Trigonal NbTa2ReS8 from first principles

This crystal was derived from NbW2ReS8 (P3m1; itself made from WS2 by substitution) by replacing W by Ta.

The geometry is from PBE+D3(BJ) (VASP, 500 eV cutoff) under symmetry constraints.

Computing times, on virtual CPUs of a shared server
Method | k-points | Work | Runs | Total CPU time
PBE+D3(BJ) (VASP) | 12×12×2 | 6 cells of 12 atoms, relaxed | 39 | 14 h
This crystal was computed as one of a series. A total includes any relaxation, mostly from another method's geometry, and further runs for band edges, spin states, other properties or references, whose cells and meshes can differ.

A machine-learned potential finds that this structure, once disturbed, distorts and gains at least 12 meV per atom. The formation energy's elemental references include the S8 molecule. The density of states is a broadened average over interpolated bands, and can be 20% or more from the value at the Fermi level itself.

The crystal is trigonal (P3m1). Its primitive cell in extended XYZ format, in Å:
12
Lattice="1.6421 0 2.8443 1.6421 0 -2.8443 0 23.6162 0" pbc="T T T"
S 1.642 7.383 -0.948
S 1.642 1.368 0.948
S 1.642 10.523 -0.948
S 1.642 4.511 0.948
S 1.642 18.997 -0.948
S 1.642 13.311 0.948
S 1.642 22.132 -0.948
S 1.642 16.241 0.948
Nb 1.642 20.576 0.948
Ta 1.642 2.939 -0.948
Ta 1.642 8.943 0.948
Re 1.642 14.774 -0.948

Property | PBE+D3(BJ)
Formation energy (eV/atom) | −0.979
Volume per atom (Å³) | 18.38
Density of states within 0.4 eV of E_F (states/eV per atom) | 0.62

It has no band gap in PBE+D3(BJ), and the states at the Fermi level are mainly Ta d and Re d.